Relaxed structures: KN3

In KN3, every K atom was replaced by Li, Rb or Cs. Each began in the structure of KN3, and the atoms and the lattice relaxed within its symmetry.

KN3 (R-3m), relaxed in PBEsol+D3(BJ) (Quantum ESPRESSO):
{"group": "R-3m", "cell": {"a": 4.051, "c": 16.182}, "sites": [["K", "3a", 0, 0, 0], ["N", "3b", 0, 0, 0.5], ["N", "6c", 0, 0, 0.4269]]}

KN3 (R-3m), relaxed in mBEEF (VASP):
{"group": "R-3m", "cell": {"a": 4.161, "c": 16.37}, "sites": [["K", "3a", 0, 0, 0], ["N", "3b", 0, 0, 0.5], ["N", "6c", 0, 0, 0.4279]]}

LiN3 (R-3m), relaxed in PBEsol+D3(BJ) (Quantum ESPRESSO):
{"group": "R-3m", "cell": {"a": 3.197, "c": 14.236}, "sites": [["Li", "3a", 0, 0, 0], ["N", "3b", 0, 0, 0.5], ["N", "6c", 0, 0, 0.4172]]}

LiN3 (R-3m), relaxed in mBEEF (VASP):
{"group": "R-3m", "cell": {"a": 3.275, "c": 14.285}, "sites": [["Li", "3a", 0, 0, 0], ["N", "3b", 0, 0, 0.5], ["N", "6c", 0, 0, 0.4176]]}

RbN3 (R-3m), relaxed in HSE06 (VASP):
{"group": "R-3m", "cell": {"a": 4.478, "c": 16.604}, "sites": [["N", "3b", 0, 0, 0.5], ["N", "6c", 0, 0, 0.4293], ["Rb", "3a", 0, 0, 0]]}

RbN3 (R-3m), relaxed in PBEsol+D3(BJ) (Quantum ESPRESSO):
{"group": "R-3m", "cell": {"a": 4.292, "c": 16.547}, "sites": [["N", "3b", 0, 0, 0.5], ["N", "6c", 0, 0, 0.4285], ["Rb", "3a", 0, 0, 0]]}

RbN3 (R-3m), relaxed in mBEEF (VASP):
{"group": "R-3m", "cell": {"a": 4.427, "c": 16.749}, "sites": [["N", "3b", 0, 0, 0.5], ["N", "6c", 0, 0, 0.4295], ["Rb", "3a", 0, 0, 0]]}

CsN3 (R-3m), relaxed in PBEsol (VASP):
{"group": "R-3m", "cell": {"a": 4.7, "c": 16.851}, "sites": [["Cs", "3a", 0, 0, 0], ["N", "3b", 0, 0, 0.5], ["N", "6c", 0, 0, 0.4296]]}

CsN3 (R-3m), relaxed in r2SCAN (VASP):
{"group": "R-3m", "cell": {"a": 4.756, "c": 17.032}, "sites": [["Cs", "3a", 0, 0, 0], ["N", "3b", 0, 0, 0.5], ["N", "6c", 0, 0, 0.4306]]}

CsN3 (R-3m), relaxed in PBEsol+D3(BJ) (Quantum ESPRESSO):
{"group": "R-3m", "cell": {"a": 4.578, "c": 16.911}, "sites": [["Cs", "3a", 0, 0, 0], ["N", "3b", 0, 0, 0.5], ["N", "6c", 0, 0, 0.43]]}

CsN3 (R-3m), relaxed in mBEEF (VASP):
{"group": "R-3m", "cell": {"a": 4.774, "c": 17.134}, "sites": [["Cs", "3a", 0, 0, 0], ["N", "3b", 0, 0, 0.5], ["N", "6c", 0, 0, 0.431]]}

RbN3 (R-3m), held on the lattice of KN3, relaxed in HSE06 (VASP):
{"group": "R-3m", "cell": {"a": 4.221, "c": 16.245}, "sites": [["N", "3b", 0, 0, 0.5], ["N", "6c", 0, 0, 0.4279], ["Rb", "3a", 0, 0, 0]]}

RbN3 (R-3m), held on the lattice of KN3, relaxed in PBEsol (VASP):
{"group": "R-3m", "cell": {"a": 4.156, "c": 16.165}, "sites": [["N", "3b", 0, 0, 0.5], ["N", "6c", 0, 0, 0.4269], ["Rb", "3a", 0, 0, 0]]}

RbN3 (R-3m), held on the lattice of KN3, relaxed in r2SCAN (VASP):
{"group": "R-3m", "cell": {"a": 4.152, "c": 16.283}, "sites": [["N", "3b", 0, 0, 0.5], ["N", "6c", 0, 0, 0.4277], ["Rb", "3a", 0, 0, 0]]}

RbN3 (R-3m), held on the lattice of KN3, relaxed in PBEsol+D3(BJ) (Quantum ESPRESSO):
{"group": "R-3m", "cell": {"a": 4.051, "c": 16.182}, "sites": [["N", "3b", 0, 0, 0.5], ["N", "6c", 0, 0, 0.4271], ["Rb", "3a", 0, 0, 0]]}

RbN3 (R-3m), held on the lattice of KN3, relaxed in mBEEF (VASP):
{"group": "R-3m", "cell": {"a": 4.161, "c": 16.37}, "sites": [["N", "3b", 0, 0, 0.5], ["N", "6c", 0, 0, 0.4281], ["Rb", "3a", 0, 0, 0]]}
